Relaxed structures: InGaS2

A second layer was laid on a sheet of InGaS2, in different stackings. The atoms and the in-plane lattice relaxed, and the threefold axis kept the layers from sliding.

A sheet of InGaS2, two layers, parallel, S over S, relaxed in PBE+D3(BJ) (VASP):
8
Lattice="3.7178 0 0 -1.8589 3.2197 0 0 0 26.5973" pbc="T T F"
S 0 0 6.543
In 0 2.146 7.824
Ga 0 2.146 10.451
S 0 0 11.491
S 0 0 15.104
In 0 2.146 16.384
Ga 0 2.146 19.012
S 0 0 20.054

A sheet of InGaS2, two layers, parallel, S over a hollow, relaxed in PBE+D3(BJ) (VASP):
8
Lattice="3.7201 0 0 -1.8601 3.2217 0 0 0 25.8973" pbc="T T F"
S 0 0 6.527
In 0 2.148 7.807
Ga 0 2.148 10.434
S 0 0 11.469
S 1.86 1.074 14.426
In 0 0 15.701
Ga 0 0 18.329
S 1.86 1.074 19.369
